Crystal record: Hf2AlC (P63/mmc)

Hf2AlC was modelled from Zr2AlC (P63/mmc) by replacing Zr by Hf.

Method
Structure relaxed by r2SCAN in the program VASP. Relaxed separately: PBEsol (VASP) and the machine-learned potential MACE-MPA-0.

Computing times, on virtual CPUs of a shared AMD EPYC server
Method | k-points | One run
r2SCAN (VASP) | 14×14×3 | not given
r2SCAN (GPAW) | 14×14×3 | 3.4 min on 8 CPUs
PBEsol (VASP) | 14×14×3 | not given
r2SCAN+rVV10 (VASP) | 14×14×3 | not given
MACE-MPA-0 | n/a | under 1 s on 1 CPU
One run is the wall time to compute the 8-atom cell from scratch, at fixed geometry with those k-points, plus any analysis of its bands, orbitals and charges, which differs between methods.

The formation energy's elemental references include diamond-cubic C. The density of states is a broadened average over interpolated bands, and can be 20% or more from the value at the Fermi level itself.

Structure
data_Hf2AlC
_symmetry_space_group_name_H-M 'P63/mmc'
_symmetry_Int_Tables_number 194
_cell_length_a 3.259
_cell_length_b 3.259
_cell_length_c 14.34
_cell_angle_alpha 90
_cell_angle_beta 90
_cell_angle_gamma 120
loop_
_atom_site_label
_atom_site_fract_x
_atom_site_fract_y
_atom_site_fract_z
C1 0 0 0
Al1 0.6667 0.3333 0.25
Hf1 0.3333 0.6667 0.0868

Properties
Property | r2SCAN | PBEsol | MACE-MPA-0
Formation energy (eV/atom) | −0.818 | −0.748 | −0.744
Volume per atom (Å³) | 16.49 | 16.27 | 16.58
Bulk modulus (GPa) | n/a | n/a | 146
Density of states at E_F (states/eV per atom) | 0.28 | 0.29 | n/a
Highest phonon at Γ (cm⁻¹) | n/a | 618 | 461

It has no band gap in r2SCAN, and the states at the Fermi level are mainly Hf d.

Experiment
The measured lattice constant a is 3.2757 Å (quoted by Meng et al., 2025), while r2SCAN gives 3.259 Å. The measured lattice constant c is 14.3628 Å (quoted by Meng et al., 2025), while r2SCAN gives 14.340 Å. The measured volume per atom is 16.68 Å³ (quoted by Meng et al., 2025), while r2SCAN gives 16.49 Å³.

Stability
At 0 K, PBEsol finds no imaginary vibration at the zone centre.